Relaxed structures: SnGe5Te6

In SnGe5Te6, every Te atom was replaced by S or Se. Each began in the structure of SnGe5Te6, and the atoms and the lattice relaxed within its symmetry.

SnGe5Te6 (P2/m), unstable to distortion according to a learned potential, relaxed in PBEsol (VASP):
{"group": "P2/m", "cell": {"a": 7.324, "b": 4.204, "c": 10.379, "beta": 90.13}, "sites": [["Ge", "1e", 0.5, 0.5, 0], ["Ge", "2m", 0.3342, 0, 0.3397], ["Ge", "2n", 0.1679, 0.5, 0.6649], ["Sn", "1a", 0, 0, 0], ["Te", "1c", 0, 0, 0.5], ["Te", "1h", 0.5, 0.5, 0.5], ["Te", "2m", 0.3431, 0, 0.8282], ["Te", "2n", 0.1761, 0.5, 0.1781]]}

SnGe5S6 (P2/m), unstable to distortion according to a learned potential, relaxed in PBEsol (VASP):
{"group": "P2/m", "cell": {"a": 6.64, "b": 3.821, "c": 9.357, "beta": 90.18}, "sites": [["Ge", "1e", 0.5, 0.5, 0], ["Ge", "2m", 0.336, 0, 0.6631], ["Ge", "2n", 0.1695, 0.5, 0.3393], ["S", "1c", 0, 0, 0.5], ["S", "1h", 0.5, 0.5, 0.5], ["S", "2m", 0.3438, 0, 0.1727], ["S", "2n", 0.1776, 0.5, 0.8218], ["Sn", "1a", 0, 0, 0]]}

SnGe5Se6 (P2/m), unstable to distortion according to a learned potential, relaxed in PBEsol (VASP):
{"group": "P2/m", "cell": {"a": 6.903, "b": 3.967, "c": 9.767, "beta": 90.15}, "sites": [["Ge", "1e", 0.5, 0.5, 0], ["Ge", "2m", 0.335, 0, 0.3386], ["Ge", "2n", 0.1686, 0.5, 0.663], ["Se", "1c", 0, 0, 0.5], ["Se", "1h", 0.5, 0.5, 0.5], ["Se", "2m", 0.3429, 0, 0.828], ["Se", "2n", 0.1764, 0.5, 0.1781], ["Sn", "1a", 0, 0, 0]]}
